Relaxed structures: Au4GeSb3

One point defect at a time was put into Au4GeSb3: Sb-on-Ge antisite; Au vacancy (next to 6 Sb); Ge-on-Au antisite (next to 6 Sb). The perfect cell has 32 atoms. Its lattice was held, and the atoms relaxed.

A neutral Sb-on-Ge antisite in Au4GeSb3 (Pm-3m), 32-atom cell, relaxed in r2SCAN (our DFT code):
{"group": "Im-3m", "cell": {"a": 11.276}, "sites": [["Au", "8c", 0.25, 0.25, 0.25], ["Au", "12d", 0, 0.25, 0.5], ["Au", "12e", 0, 0, 0.2592], ["Ge", "6b", 0, 0, 0.5], ["Sb", "2a", 0, 0, 0], ["Sb", "24h", 0, 0.251, 0.251]]}

A neutral Sb-on-Ge antisite in Au4GeSb3 (Pm-3m), 32-atom cell, relaxed in PBEsol (VASP):
{"group": "Im-3m", "cell": {"a": 11.181}, "sites": [["Au", "8c", 0.25, 0.25, 0.25], ["Au", "12d", 0, 0.25, 0.5], ["Au", "12e", 0, 0, 0.2594], ["Ge", "6b", 0, 0, 0.5], ["Sb", "2a", 0, 0, 0], ["Sb", "24h", 0, 0.2506, 0.2506]]}

A neutral Au vacancy (next to 6 Sb) in Au4GeSb3 (Pm-3m), 32-atom cell, relaxed in r2SCAN (our DFT code):
{"group": "Im-3m", "cell": {"a": 11.276}, "sites": [["Au", "6b", 0, 0, 0.5], ["Au", "24h", 0, 0.2478, 0.2478], ["Ge", "8c", 0.25, 0.25, 0.25], ["Sb", "12d", 0, 0.25, 0.5], ["Sb", "12e", 0, 0, 0.2611]]}

A neutral Au vacancy (next to 6 Sb) in Au4GeSb3 (Pm-3m), 32-atom cell, relaxed in PBEsol (VASP):
{"group": "Im-3m", "cell": {"a": 11.181}, "sites": [["Au", "6b", 0, 0, 0.5], ["Au", "24h", 0, 0.2478, 0.2478], ["Ge", "8c", 0.25, 0.25, 0.25], ["Sb", "12d", 0, 0.25, 0.5], ["Sb", "12e", 0, 0, 0.2592]]}

A neutral Ge-on-Au antisite (next to 6 Sb) in Au4GeSb3 (Pm-3m), 32-atom cell, relaxed in r2SCAN (our DFT code) (doubtful: the k-mesh, or the interpolation on it, may be too coarse):
{"group": "Im-3m", "cell": {"a": 11.276}, "sites": [["Au", "6b", 0, 0, 0.5], ["Au", "24h", 0, 0.2496, 0.2496], ["Ge", "2a", 0, 0, 0], ["Ge", "8c", 0.25, 0.25, 0.25], ["Sb", "12d", 0, 0.25, 0.5], ["Sb", "12e", 0, 0, 0.2523]]}

A neutral Ge-on-Au antisite (next to 6 Sb) in Au4GeSb3 (Pm-3m), 32-atom cell, relaxed in PBEsol (VASP) (doubtful: the k-mesh, or the interpolation on it, may be too coarse):
{"group": "Im-3m", "cell": {"a": 11.181}, "sites": [["Au", "6b", 0, 0, 0.5], ["Au", "24h", 0, 0.2494, 0.2494], ["Ge", "2a", 0, 0, 0], ["Ge", "8c", 0.25, 0.25, 0.25], ["Sb", "12d", 0, 0.25, 0.5], ["Sb", "12e", 0, 0, 0.253]]}
